Relaxed structures from a DFT study of interstitial P in GaN (P63mc)

They can include metastable forms and reference structures, such as a clean host or a free molecule. Learned potentials proposed many of the starting structures, and made any amorphous part.

A periodic cell (Ga36N36P, charge -3), relaxed in DD-RSH-CAM:
73
Lattice="9.5516 0 0 4.7758 8.2719 0 0 0 10.3689" pbc="T T T"
Ga 6.345 1.8 0.018
Ga 4.756 4.56 0.034
Ga 6.351 7.33 0.026
Ga 9.55 7.333 0.009
Ga 3.072 1.811 0.106
Ga 11.066 4.47 0.114
N 10.381 2.274 1.522
P 8.939 0.25 1.806
N 12.783 7.011 1.799
N 6.247 1.91 1.942
N 8.001 4.626 1.889
N 3.297 1.784 2.033
N 4.8 4.559 1.975
N 11.152 4.655 2.044
N 6.585 7.234 1.957
N 9.648 7.358 1.966
Ga 1.608 0.873 2.559
Ga 4.825 0.901 2.622
Ga 3.157 3.643 2.579
Ga 9.509 3.551 2.618
Ga 6.411 3.719 2.581
Ga 4.915 6.37 2.595
Ga 8.115 6.386 2.584
Ga 11.195 6.433 2.618
Ga 7.901 1.694 2.981
N 4.787 6.431 4.55
N 1.591 0.924 4.551
N 4.769 0.912 4.586
N 3.2 3.68 4.558
N 6.348 3.71 4.579
N 9.62 3.737 4.649
N 8.002 6.425 4.555
N 11.168 6.461 4.578
N 7.873 0.939 4.816
Ga 6.39 7.352 5.142
Ga 3.172 1.843 5.173
Ga 9.546 1.868 5.178
Ga 4.765 4.601 5.203
Ga 7.98 4.583 5.184
Ga 11.186 4.624 5.206
Ga 9.574 7.355 5.211
Ga 12.746 7.362 5.194
Ga 6.288 1.881 5.278
N 3.171 1.834 7.13
N 9.55 1.821 7.134
N 7.931 4.584 7.135
N 6.368 7.318 7.089
N 6.287 1.86 7.19
N 4.748 4.572 7.155
N 11.158 4.581 7.156
N 9.548 7.347 7.156
N 12.73 7.301 7.153
Ga 1.589 0.884 7.737
Ga 7.914 0.909 7.69
Ga 9.543 3.666 7.749
Ga 4.73 0.91 7.837
Ga 3.163 3.653 7.83
Ga 6.346 3.68 7.813
Ga 4.785 6.409 7.762
Ga 7.953 6.42 7.777
Ga 11.127 6.397 7.802
N 1.613 0.83 9.63
N 7.855 0.875 9.592
N 6.348 3.66 9.745
N 9.5 3.651 9.651
N 11.094 6.349 9.724
N 4.797 6.365 9.687
N 7.958 6.424 9.704
N 4.719 0.905 9.766
N 3.156 3.642 9.778
Ga 12.716 7.274 10.239
Ga 9.537 1.732 10.306
Ga 7.963 4.585 10.339

A periodic cell (Ga36N36P, charge -2, net moment 1 μB), relaxed in DD-RSH-CAM:
73
Lattice="9.5516 0 0 4.7758 8.2719 0 0 0 10.3689" pbc="T T T"
Ga 6.366 1.815 0.005
Ga 4.772 4.585 0.025
Ga 11.113 4.554 0.043
Ga 6.368 7.334 0.026
Ga 9.564 7.333 0.003
Ga 3.152 1.811 0.052
N 10.11 2.148 1.732
P 8.918 0.179 1.83
N 12.754 6.928 1.773
N 6.212 1.922 1.936
N 8.004 4.584 1.934
N 3.245 1.799 1.99
N 4.804 4.566 1.968
N 11.157 4.626 1.989
N 6.593 7.229 1.953
N 9.638 7.35 1.961
Ga 1.616 0.84 2.583
Ga 4.779 0.904 2.604
Ga 3.177 3.65 2.568
Ga 6.382 3.723 2.593
Ga 9.579 3.667 2.616
Ga 4.91 6.38 2.609
Ga 8.107 6.379 2.594
Ga 11.182 6.411 2.602
Ga 7.812 1.583 2.957
N 3.188 3.674 4.547
N 1.591 0.912 4.559
N 4.764 0.917 4.571
N 6.349 3.708 4.579
N 9.581 3.701 4.598
N 4.786 6.43 4.561
N 7.999 6.418 4.56
N 11.161 6.447 4.565
N 7.875 0.969 4.81
Ga 3.169 1.839 5.179
Ga 9.562 1.851 5.202
Ga 4.757 4.602 5.198
Ga 7.967 4.585 5.196
Ga 11.167 4.606 5.19
Ga 6.39 7.344 5.161
Ga 9.569 7.357 5.198
Ga 12.744 7.365 5.18
Ga 6.273 1.893 5.287
N 3.173 1.834 7.137
N 9.56 1.828 7.145
N 4.757 4.578 7.15
N 7.947 4.58 7.146
N 11.149 4.579 7.138
N 6.379 7.329 7.108
N 12.734 7.321 7.139
N 9.549 7.351 7.143
N 6.295 1.865 7.192
Ga 7.924 0.922 7.7
Ga 1.594 0.892 7.763
Ga 4.741 0.909 7.819
Ga 3.172 3.661 7.808
Ga 6.352 3.687 7.816
Ga 9.551 3.666 7.775
Ga 4.789 6.419 7.753
Ga 7.964 6.42 7.782
Ga 11.134 6.41 7.767
N 7.892 0.911 9.607
N 1.626 0.866 9.678
N 9.542 3.656 9.69
N 4.814 6.386 9.677
N 7.978 6.418 9.716
N 11.112 6.384 9.689
N 4.753 0.903 9.752
N 3.176 3.656 9.762
N 6.367 3.673 9.752
Ga 12.741 7.301 10.235
Ga 9.557 1.757 10.343
Ga 7.98 4.58 10.358

A periodic cell (Ga36N36P, charge +4, atomic moments summing to 0.8 μB), relaxed in r2SCAN:
73
Lattice="9.5516 0 0 4.7758 8.2719 0 0 0 10.3689" pbc="T T T"
Ga 4.787 4.592 0.019
Ga 6.381 7.316 0.045
Ga 9.581 7.333 0.05
Ga 3.197 1.866 0.06
Ga 7.977 4.615 0.097
Ga 11.228 4.589 0.053
Ga 12.793 7.323 0.064
P 9.649 1.823 0.198
Ga 6.206 1.849 0.291
N 9.643 1.822 1.871
N 3.238 1.836 1.983
N 4.812 4.572 1.956
N 7.987 4.591 2.004
N 11.198 4.591 1.974
N 6.412 7.332 1.962
N 9.582 7.348 1.984
N 12.776 7.339 2.01
N 6.395 1.832 2.148
Ga 1.706 0.866 2.605
Ga 7.993 0.873 2.638
Ga 3.223 3.667 2.639
Ga 9.604 3.728 2.588
Ga 4.834 6.406 2.593
Ga 8 6.44 2.637
Ga 11.156 6.42 2.606
Ga 4.768 0.877 2.685
Ga 6.39 3.716 2.66
N 1.661 0.896 4.524
N 9.575 3.693 4.517
N 4.851 6.408 4.529
N 11.127 6.402 4.544
N 4.784 0.913 4.616
N 3.2 3.663 4.586
N 6.391 3.714 4.594
N 7.992 6.46 4.574
N 8.005 0.894 4.673
Ga 6.329 1.892 5.1
Ga 9.693 1.883 5.057
Ga 12.763 7.171 5.072
Ga 3.205 1.837 5.248
Ga 4.774 4.6 5.189
Ga 7.994 4.635 5.161
Ga 11.165 4.588 5.202
Ga 9.577 7.349 5.237
Ga 6.403 7.351 5.219
Ga 8.026 0.782 6.851
N 9.629 1.82 7.025
N 4.715 4.63 7.139
N 7.969 4.667 7.117
N 12.741 7.225 7.063
N 3.195 1.822 7.218
N 6.405 1.853 7.176
N 11.13 4.582 7.182
N 6.376 7.374 7.194
N 9.584 7.37 7.186
Ga 6.309 3.838 7.647
Ga 9.551 3.674 7.666
Ga 1.588 0.925 7.801
Ga 4.796 0.911 7.827
Ga 3.171 3.665 7.806
Ga 11.143 6.427 7.811
Ga 4.787 6.453 7.799
Ga 7.989 6.479 7.799
Ga 7.8 2.296 8.743
N 6.443 3.598 9.73
N 3.22 3.664 9.747
N 4.808 6.424 9.745
N 4.789 0.91 9.789
N 7.991 6.418 9.756
N 11.187 6.437 9.764
N 1.421 1.03 9.888
N 9.609 3.404 9.965
N 8.213 1.048 10.107

A periodic cell (Ga36N36P, charge +1), relaxed in HSE06:
73
Lattice="9.5516 0 0 4.7758 8.2719 0 0 0 10.3689" pbc="T T T"
Ga 3.289 1.847 0.03
Ga 8.01 4.511 0.03
Ga 4.802 4.636 0.01
Ga 11.223 4.732 0.017
Ga 9.547 7.346 0.014
Ga 6.4 7.364 0.005
Ga 6.261 1.884 0.08
Ga 12.759 7.342 0.094
P 8.71 2.038 0.598
N 3.12 1.829 1.968
N 6.282 1.819 2.041
N 4.758 4.598 1.958
N 7.936 4.62 2.01
N 11.093 4.569 1.965
N 12.696 7.326 2.035
N 6.331 7.361 1.958
N 9.527 7.353 1.966
N 9.383 1.737 2.148
Ga 1.547 0.893 2.617
Ga 4.705 0.897 2.643
Ga 3.167 3.678 2.579
Ga 6.341 3.675 2.619
Ga 4.753 6.424 2.625
Ga 11.093 6.418 2.623
Ga 7.936 6.453 2.591
Ga 9.497 3.706 2.676
Ga 7.785 0.827 2.802
N 3.198 3.693 4.515
N 7.961 6.46 4.537
N 1.576 0.935 4.585
N 4.776 0.918 4.583
N 6.352 3.674 4.569
N 9.553 3.685 4.617
N 4.762 6.443 4.572
N 11.139 6.467 4.564
N 7.938 0.923 4.702
Ga 11.189 4.631 5.144
Ga 9.551 1.847 5.248
Ga 3.2 1.87 5.154
Ga 4.773 4.607 5.201
Ga 7.919 4.632 5.157
Ga 6.366 7.337 5.17
Ga 9.542 7.358 5.221
Ga 6.34 1.858 5.263
Ga 12.732 7.343 5.263
N 3.261 1.88 7.087
N 7.912 4.634 7.087
N 11.241 4.672 7.061
N 6.384 7.301 7.107
N 6.401 1.849 7.213
N 4.789 4.617 7.152
N 9.56 7.355 7.174
N 12.763 7.395 7.21
N 9.621 1.883 7.317
Ga 1.769 0.83 7.62
Ga 9.579 3.896 7.565
Ga 4.802 0.925 7.804
Ga 3.209 3.7 7.771
Ga 6.367 3.696 7.8
Ga 4.787 6.445 7.81
Ga 7.972 6.427 7.824
Ga 11.17 6.466 7.816
Ga 7.977 0.938 7.864
N 9.706 4.1 9.444
Ga 10.236 2.25 9.497
N 1.895 0.842 9.552
N 4.8 0.907 9.745
N 3.201 3.694 9.743
N 6.352 3.692 9.739
N 7.964 6.403 9.767
N 4.792 6.479 9.762
N 11.194 6.528 9.76
N 7.859 0.891 9.918

A periodic cell (Ga36N36P, charge +4, atomic moments summing to 0.8 μB), relaxed in r2SCAN:
73
Lattice="9.5516 0 0 4.7758 8.2719 0 0 0 10.3689" pbc="T T T"
Ga 3.159 1.831 0.049
Ga 4.74 4.611 0.049
Ga 12.724 7.343 0.018
Ga 6.388 1.808 0.062
Ga 9.507 1.766 0.052
Ga 11.159 4.584 0.093
Ga 6.315 7.324 0.065
P 7.902 4.513 0.202
Ga 9.622 7.465 0.276
N 7.906 4.517 1.872
N 3.163 1.811 1.983
N 6.34 1.788 1.983
N 9.518 1.787 1.97
N 4.74 4.561 1.966
N 11.124 4.566 1.999
N 6.334 7.319 2.01
N 12.696 7.325 1.954
N 9.529 7.328 2.141
Ga 1.572 0.911 2.601
Ga 7.93 0.88 2.639
Ga 3.168 3.636 2.638
Ga 6.268 3.598 2.614
Ga 9.572 3.596 2.591
Ga 4.72 6.393 2.593
Ga 7.904 6.425 2.641
Ga 4.743 0.942 2.676
Ga 11.161 6.389 2.654
N 1.574 0.963 4.538
N 6.328 3.64 4.534
N 9.554 3.653 4.521
N 4.718 6.387 4.528
N 4.768 0.934 4.608
N 7.938 0.913 4.585
N 3.193 3.646 4.575
N 11.161 6.396 4.587
N 7.919 6.42 4.672
Ga 7.939 4.466 5.077
Ga 6.193 7.432 5.06
Ga 9.628 7.379 5.098
Ga 3.168 1.828 5.235
Ga 9.531 1.825 5.197
Ga 4.763 4.574 5.222
Ga 11.159 4.552 5.172
Ga 12.736 7.351 5.189
Ga 6.359 1.829 5.251
Ga 7.804 6.471 6.833
N 11.188 4.541 7.13
N 7.926 4.556 7.06
N 6.246 7.417 7.054
N 12.78 7.373 7.14
N 3.181 1.799 7.185
N 6.349 1.842 7.221
N 9.54 1.831 7.173
N 4.794 4.572 7.197
N 9.546 7.324 7.154
Ga 9.56 3.637 7.686
Ga 11.294 6.399 7.674
Ga 1.587 0.918 7.81
Ga 4.76 0.906 7.827
Ga 7.947 0.919 7.805
Ga 3.208 3.629 7.799
Ga 6.38 3.681 7.815
Ga 4.78 6.412 7.797
Ga 9.187 5.846 8.717
N 7.935 0.894 9.746
N 4.759 6.418 9.743
N 11.046 6.415 9.732
N 1.579 0.887 9.764
N 4.763 0.91 9.79
N 3.162 3.663 9.755
N 6.547 3.778 9.891
N 9.3 3.773 9.939
N 7.947 6.144 10.119

A periodic cell (Ga36N36P, charge +2, atomic moments summing to 0.7 μB), relaxed in r2SCAN:
73
Lattice="9.5516 0 0 4.7758 8.2719 0 0 0 10.3689" pbc="T T T"
Ga 3.186 1.835 0.018
Ga 6.351 1.869 0
Ga 4.628 4.594 0.02
Ga 9.535 7.347 0.019
Ga 6.317 7.404 0.038
Ga 12.7 7.362 0.014
Ga 9.571 1.701 0.078
Ga 11.182 4.643 0.103
P 8.26 3.785 0.64
N 3.193 1.823 1.964
N 6.372 1.834 1.97
N 9.602 1.8 2.035
N 4.824 4.58 1.961
N 11.197 4.586 2.038
N 6.402 7.312 1.974
N 9.566 7.324 1.965
N 12.742 7.35 1.957
N 8.157 4.527 2.122
Ga 1.644 0.879 2.646
Ga 4.777 0.902 2.579
Ga 7.97 0.904 2.62
Ga 3.23 3.647 2.627
Ga 4.777 6.43 2.587
Ga 8.003 6.444 2.637
Ga 11.168 6.431 2.635
Ga 6.353 3.632 2.669
Ga 9.755 3.587 2.827
N 4.76 0.913 4.522
N 4.763 6.45 4.522
N 1.595 0.928 4.583
N 7.978 0.914 4.562
N 3.163 3.663 4.564
N 6.367 3.68 4.605
N 7.957 6.418 4.593
N 11.149 6.423 4.576
N 9.56 3.666 4.716
Ga 6.363 1.786 5.142
Ga 4.727 4.628 5.14
Ga 3.193 1.835 5.216
Ga 7.948 4.599 5.248
Ga 6.339 7.361 5.164
Ga 9.573 7.366 5.17
Ga 12.732 7.354 5.203
Ga 9.551 1.807 5.267
Ga 11.165 4.609 5.269
N 6.344 1.754 7.072
N 4.646 4.645 7.059
N 6.291 7.396 7.104
N 9.576 7.378 7.11
N 3.168 1.842 7.169
N 9.515 1.864 7.223
N 11.079 4.599 7.217
N 12.705 7.355 7.154
N 7.857 4.619 7.337
Ga 6.12 3.556 7.536
Ga 7.943 6.626 7.632
Ga 1.569 0.94 7.797
Ga 4.756 0.917 7.81
Ga 7.93 0.908 7.798
Ga 3.129 3.679 7.813
Ga 9.519 3.68 7.842
Ga 4.733 6.445 7.773
Ga 11.127 6.441 7.811
Ga 7.276 4.889 9.415
N 5.934 3.563 9.45
N 7.89 6.63 9.599
N 1.59 0.928 9.744
N 7.944 0.922 9.743
N 4.759 6.431 9.74
N 4.766 0.898 9.754
N 3.087 3.667 9.755
N 11.116 6.432 9.76
N 9.604 3.67 9.955
